Relaxed structures: NiMnSb

One point defect at a time was put into NiMnSb: Mn vacancy; Sb-on-Ni antisite; Sb vacancy. The perfect cell has 24 atoms. Its lattice was held, and the atoms relaxed.

NiMnSb (F-43m), spin-polarized, relaxed in r2SCAN (VASP):
{"group": "F-43m", "cell": {"a": 5.892}, "sites": [["Mn", "4c", 0.25, 0.25, 0.25], ["Ni", "4a", 0, 0, 0], ["Sb", "4d", 0.25, 0.25, 0.75]]}

A neutral Mn vacancy in NiMnSb (F-43m), 24-atom cell, spin-polarized, relaxed in r2SCAN (VASP):
{"group": "F-43m", "cell": {"a": 11.784}, "sites": [["Mn", "4b", 0, 0, 0.5], ["Mn", "24g", 0.0011, 0.25, 0.75], ["Ni", "16e", 0.1244, 0.1244, 0.6244], ["Ni", "16e", 0.1268, 0.1268, 0.1268], ["Sb", "4c", 0.25, 0.25, 0.25], ["Sb", "4d", 0.25, 0.25, 0.75], ["Sb", "24f", 0, 0, 0.247]]}

A neutral Mn vacancy in NiMnSb (F-43m), 24-atom cell, spin-polarized, relaxed in PBEsol (Quantum ESPRESSO):
{"group": "F-43m", "cell": {"a": 11.639}, "sites": [["Mn", "4b", 0, 0, 0.5], ["Mn", "24g", 0.0001, 0.25, 0.25], ["Ni", "16e", 0.1243, 0.1243, 0.6243], ["Ni", "16e", 0.1278, 0.1278, 0.1278], ["Sb", "4c", 0.25, 0.25, 0.25], ["Sb", "4d", 0.25, 0.25, 0.75], ["Sb", "24f", 0, 0, 0.2463]]}

A neutral Sb-on-Ni antisite in NiMnSb (F-43m), 24-atom cell, spin-polarized, relaxed in r2SCAN (VASP):
{"group": "F-43m", "cell": {"a": 11.784}, "sites": [["Mn", "16e", 0.1211, 0.1211, 0.3789], ["Mn", "16e", 0.1353, 0.1353, 0.8647], ["Ni", "4b", 0, 0, 0.5], ["Ni", "24g", 0.002, 0.25, 0.75], ["Sb", "4a", 0, 0, 0], ["Sb", "16e", 0.1234, 0.1234, 0.6234], ["Sb", "16e", 0.1406, 0.1406, 0.1406]]}

A neutral Sb-on-Ni antisite in NiMnSb (F-43m), 24-atom cell, spin-polarized, relaxed in PBEsol (Quantum ESPRESSO):
{"group": "F-43m", "cell": {"a": 11.639}, "sites": [["Mn", "16e", 0.1215, 0.1215, 0.3785], ["Mn", "16e", 0.1344, 0.1344, 0.8656], ["Ni", "4b", 0, 0, 0.5], ["Ni", "24g", 0.0028, 0.25, 0.75], ["Sb", "4a", 0, 0, 0], ["Sb", "16e", 0.1237, 0.1237, 0.6237], ["Sb", "16e", 0.1405, 0.1405, 0.1405]]}

A neutral Sb vacancy in NiMnSb (F-43m), 24-atom cell, spin-polarized, relaxed in r2SCAN (VASP):
{"group": "F-43m", "cell": {"a": 11.784}, "sites": [["Mn", "4a", 0, 0, 0], ["Mn", "4b", 0, 0, 0.5], ["Mn", "24g", 0.0026, 0.25, 0.75], ["Ni", "16e", 0.1219, 0.1219, 0.6219], ["Ni", "16e", 0.1256, 0.1256, 0.1256], ["Sb", "4c", 0.25, 0.25, 0.25], ["Sb", "24f", 0, 0, 0.2474]]}
